Relaxed structures: HfTiN2

In HfTiN2, every Ti atom was replaced by V or Zr. Each began in the structure of HfTiN2, and the atoms and the lattice relaxed within its symmetry.

HfVN2 (P-6m2), relaxed in PBE (GPAW):
{"group": "P-6m2", "cell": {"a": 2.976, "c": 5.366}, "sites": [["Hf", "1d", "1/3", "2/3", 0.5], ["N", "2g", 0, 0, 0.2323], ["V", "1e", "2/3", "1/3", 0]]}
